Relaxed structures: TiVO4

Films of TiVO4 with (100) faces were cut to different thicknesses. Each has the bulk's composition, and bare surfaces. Indices refer to the conventional cell of the ordered crystal (Pmma). On the tetragonal axes of the simpler crystal in which Ti and V aren't told apart, (100) is of the type {100}. The in-plane lattice was held at the bulk's, and all atoms relaxed.

TiVO4 (Pmma), spin-polarized, relaxed in r2SCAN+D3(BJ)-ATM:
{"group": "Pmma", "cell": {"a": 3.811, "b": 3.649, "c": 9.587}, "sites": [["O", "2e", 0.25, 0, 0.3403], ["O", "2e", 0.25, 0, 0.919], ["O", "2f", 0.25, 0.5, 0.1708], ["O", "2f", 0.25, 0.5, 0.5774], ["Ti", "2e", 0.25, 0, 0.1215], ["V", "2f", 0.25, 0.5, 0.3831]]}

The (100) surface of TiVO4 (Pmma), 3.8 Å film, spin-polarized, relaxed in r2SCAN:
12
Lattice="3.649 0 0 0 9.6269 0 0 0 14.8918" pbc="T T F"
O 1.825 5.388 6.333
O 0 9.073 6.35
O 1.825 1.675 6.549
O 0 3.263 6.649
Ti 0 1.225 6.895
V 1.825 3.646 6.923
V 1.825 5.981 7.968
Ti 0 8.402 7.997
O 0 6.364 8.243
O 1.825 7.952 8.343
O 0 0.553 8.542
O 1.825 4.239 8.559

The (100) surface of TiVO4 (Pmma), 3.8 Å film, spin-polarized, relaxed in PBEsol (doubtful):
12
Lattice="3.7042 0 0 0 9.3666 0 0 0 14.8918" pbc="T T F"
O 1.852 5.267 6.337
O 0 8.784 6.366
O 1.852 1.62 6.485
O 0 3.226 6.665
Ti 0 1.214 6.875
V 1.852 3.527 6.919
V 1.852 5.84 7.973
Ti 0 8.153 8.016
O 0 6.141 8.227
O 1.852 7.747 8.406
O 0 0.583 8.526
O 1.852 4.099 8.554

The (100) surface of TiVO4 (Pmma), 3.8 Å film, spin-polarized, relaxed in r2SCAN+D3(BJ)-ATM:
12
Lattice="3.6489 0 0 0 9.5875 0 0 0 14.8918" pbc="T T F"
O 1.824 5.376 6.337
O 0 9.011 6.361
O 1.824 1.663 6.513
O 0 3.25 6.639
Ti 0 1.215 6.873
V 1.824 3.632 6.912
V 1.824 5.956 7.98
Ti 0 8.372 8.019
O 0 6.337 8.253
O 1.824 7.925 8.379
O 0 0.576 8.531
O 1.824 4.212 8.555

The (100) surface of TiVO4 (Pmma), 5.7 Å film, spin-polarized, relaxed in r2SCAN:
18
Lattice="3.649 0 0 0 9.6269 0 0 0 16.7835" pbc="T T F"
O 1.825 1.58 6.085
O 0 3.311 6.216
Ti 0 1.18 6.533
O 0 9.055 6.513
V 1.825 3.546 6.686
O 1.825 5.353 6.91
O 0 1.09 8.392
O 1.825 3.199 8.392
V 1.825 6.245 8.392
O 0 6.677 8.392
O 1.825 8.177 8.392
Ti 0 8.619 8.392
O 1.825 5.353 9.874
V 1.825 3.546 10.097
Ti 0 1.18 10.25
O 0 9.055 10.271
O 0 3.311 10.568
O 1.825 1.58 10.698

The (100) surface of TiVO4 (Pmma), 5.7 Å film, spin-polarized, relaxed in PBEsol:
18
Lattice="3.7042 0 0 0 9.3666 0 0 0 16.7835" pbc="T T F"
O 1.852 1.529 6.056
O 0 3.264 6.332
Ti 0 1.171 6.535
O 0 8.778 6.522
V 1.852 3.427 6.693
O 1.852 5.222 6.905
O 0 1.073 8.392
O 1.852 3.088 8.392
V 1.852 6.111 8.392
O 0 6.421 8.392
O 1.852 7.987 8.392
Ti 0 8.377 8.392
O 1.852 5.222 9.879
V 1.852 3.427 10.09
Ti 0 1.171 10.249
O 0 8.778 10.262
O 0 3.264 10.452
O 1.852 1.529 10.728

The (100) surface of TiVO4 (Pmma), 5.7 Å film, spin-polarized, relaxed in r2SCAN+D3(BJ)-ATM:
18
Lattice="3.6489 0 0 0 9.5875 0 0 0 16.7835" pbc="T T F"
O 1.824 1.571 6.087
O 0 3.301 6.217
Ti 0 1.174 6.534
O 0 9.01 6.512
V 1.824 3.536 6.686
O 1.824 5.337 6.9
O 0 1.086 8.392
O 1.824 3.191 8.392
V 1.824 6.219 8.392
O 0 6.642 8.392
O 1.824 8.146 8.392
Ti 0 8.581 8.392
O 1.824 5.337 9.884
V 1.824 3.536 10.097
Ti 0 1.174 10.25
O 0 9.01 10.271
O 0 3.301 10.566
O 1.824 1.571 10.696

The (100) surface of TiVO4 (Pmma), 7.6 Å film, spin-polarized, relaxed in r2SCAN:
24
Lattice="3.649 0 0 0 9.6269 0 0 0 18.6752" pbc="T T F"
O 1.825 1.613 6.175
O 1.825 5.188 6.246
O 0 8.956 6.446
O 0 3.179 6.604
Ti 0 1.138 6.658
V 1.825 3.607 6.711
O 0 6.285 8.125
Ti 0 8.401 8.186
V 1.825 5.892 8.253
O 1.825 7.939 8.326
O 0 0.811 8.422
O 1.825 3.957 8.459
O 1.825 5.67 10.216
O 1.825 1.688 10.349
O 0 8.816 10.253
V 1.825 3.735 10.423
Ti 0 1.225 10.489
O 0 3.341 10.55
V 1.825 6.02 11.965
Ti 0 8.489 12.017
O 0 6.448 12.071
O 0 0.671 12.229
O 1.825 4.439 12.429
O 1.825 8.014 12.501

The (100) surface of TiVO4 (Pmma), 7.6 Å film, spin-polarized, relaxed in PBEsol:
24
Lattice="3.7042 0 0 0 9.3666 0 0 0 18.6752" pbc="T T F"
O 1.852 1.613 6.287
O 1.852 5.267 6.353
O 0 3.221 6.471
O 0 8.759 6.455
Ti 0 1.18 6.717
V 1.852 3.543 6.744
V 1.852 5.749 8.109
O 0 6.133 8.231
Ti 0 8.151 8.187
O 1.852 7.725 8.257
O 0 0.845 8.468
O 1.852 3.846 8.458
O 1.852 5.521 10.218
O 0 8.521 10.207
O 1.852 1.641 10.419
O 0 3.233 10.444
Ti 0 1.215 10.488
V 1.852 3.618 10.566
V 1.852 5.824 11.931
Ti 0 8.186 11.958
O 0 0.608 12.22
O 0 6.146 12.204
O 1.852 4.1 12.322
O 1.852 7.753 12.388

The (100) surface of TiVO4 (Pmma), 7.6 Å film, spin-polarized, relaxed in r2SCAN+D3(BJ)-ATM:
24
Lattice="3.6489 0 0 0 9.5875 0 0 0 18.6752" pbc="T T F"
O 1.824 1.605 6.174
O 1.824 5.175 6.251
O 0 8.912 6.449
O 0 3.17 6.606
Ti 0 1.13 6.657
V 1.824 3.593 6.713
O 0 6.26 8.132
Ti 0 8.364 8.193
V 1.824 5.869 8.255
O 1.824 7.911 8.335
O 0 0.811 8.421
O 1.824 3.937 8.46
O 1.824 5.651 10.215
O 1.824 1.677 10.34
O 0 8.776 10.254
V 1.824 3.719 10.42
Ti 0 1.223 10.482
O 0 3.328 10.543
V 1.824 5.994 11.962
Ti 0 8.457 12.018
O 0 6.417 12.069
O 0 0.676 12.226
O 1.824 4.413 12.425
O 1.824 7.983 12.501
